Relaxed structures: Ba2ZrS4

Films of Ba2ZrS4 with (100) faces were cut to different thicknesses. Each has the bulk's composition, and bare surfaces. Indices refer to the conventional cell of the ordered crystal (I4/mmm). The in-plane lattice was held at the bulk's, and all atoms relaxed.

Ba2ZrS4 (I4/mmm), relaxed in PBEsol (VASP):
{"group": "I4/mmm", "cell": {"a": 4.934, "c": 15.656}, "sites": [["Ba", "4e", 0, 0, 0.3588], ["S", "4c", 0, 0.5, 0], ["S", "4e", 0, 0, 0.1635], ["Zr", "2a", 0, 0, 0]]}

The (100) surface of Ba2ZrS4 (I4/mmm), 4.9 Å film, relaxed in PBEsol (VASP):
14
Lattice="15.6563 0 0 0 4.9341 0 0 0 15.4672" pbc="T T F"
S 0 0 6.046
S 7.828 0 6.567
Ba 2.282 2.467 6.75
S 5.317 2.467 6.842
S 10.339 2.467 6.842
Ba 13.374 2.467 6.75
Zr 7.828 2.467 7.016
Zr 0 0 8.451
S 2.511 0 8.626
S 13.145 0 8.626
Ba 5.546 0 8.717
Ba 10.11 0 8.717
S 0 2.467 8.901
S 7.828 2.467 9.421

The (100) surface of Ba2ZrS4 (I4/mmm), 7.4 Å film, relaxed in PBEsol (VASP):
21
Lattice="15.6563 0 0 0 4.9341 0 0 0 17.9343" pbc="T T F"
S 7.828 0 6.228
S 0 0 6.396
Zr 7.828 2.467 6.589
Ba 2.278 2.467 6.813
S 5.285 2.467 6.769
S 10.371 2.467 6.769
Ba 13.378 2.467 6.813
Zr 0 0 8.967
S 2.563 0 8.967
Ba 5.684 0 8.967
Ba 9.973 0 8.967
S 13.093 0 8.967
S 0 2.467 8.967
S 7.828 2.467 8.967
Ba 2.278 2.467 11.121
Ba 13.378 2.467 11.121
S 5.285 2.467 11.165
S 10.371 2.467 11.165
Zr 7.828 2.467 11.346
S 0 0 11.539
S 7.828 0 11.706

The (100) surface of Ba2ZrS4 (I4/mmm), 9.9 Å film, relaxed in PBEsol (VASP):
28
Lattice="15.6563 0 0 0 4.9341 0 0 0 20.4015" pbc="T T F"
S 0 0 6.279
S 7.828 0 6.31
Zr 7.828 2.467 6.695
S 5.3 2.467 6.802
S 10.356 2.467 6.802
Ba 2.293 2.467 6.87
Ba 13.363 2.467 6.87
Zr 0 0 8.748
Ba 5.659 0 8.828
Ba 9.997 0 8.828
S 2.562 0 8.854
S 13.094 0 8.854
S 0 2.467 9.042
S 7.828 2.467 9.079
S 0 0 11.322
S 7.828 0 11.359
S 5.266 2.467 11.547
S 10.39 2.467 11.547
Ba 2.169 2.467 11.573
Ba 13.488 2.467 11.573
Zr 7.828 2.467 11.654
Ba 5.535 0 13.531
Ba 10.121 0 13.531
S 2.528 0 13.599
S 13.128 0 13.599
Zr 0 0 13.707
S 0 2.467 14.092
S 7.828 2.467 14.123

The (100) surface of Ba2ZrS4 (I4/mmm), 12.3 Å film, relaxed in PBEsol (VASP):
35
Lattice="15.6563 0 0 0 4.9341 0 0 0 22.8686" pbc="T T F"
S 7.828 0 6.204
S 0 0 6.367
Zr 7.828 2.467 6.587
S 5.3 2.467 6.814
S 10.356 2.467 6.814
Ba 2.291 2.467 6.906
Ba 13.365 2.467 6.906
Zr 0 0 8.867
Ba 5.663 0 8.918
Ba 9.993 0 8.918
S 2.561 0 8.958
S 13.095 0 8.958
S 7.828 2.467 8.977
S 0 2.467 9.052
S 0 0 11.434
S 7.828 0 11.434
Ba 2.211 2.467 11.434
S 5.256 2.467 11.434
Zr 7.828 2.467 11.434
S 10.4 2.467 11.434
Ba 13.445 2.467 11.434
S 0 2.467 13.816
S 2.561 0 13.91
S 13.095 0 13.91
S 7.828 2.467 13.892
Zr 0 0 14.001
Ba 5.663 0 13.951
Ba 9.993 0 13.951
Ba 2.291 2.467 15.962
Ba 13.365 2.467 15.962
S 5.3 2.467 16.055
S 10.356 2.467 16.055
Zr 7.828 2.467 16.281
S 0 0 16.502
S 7.828 0 16.665
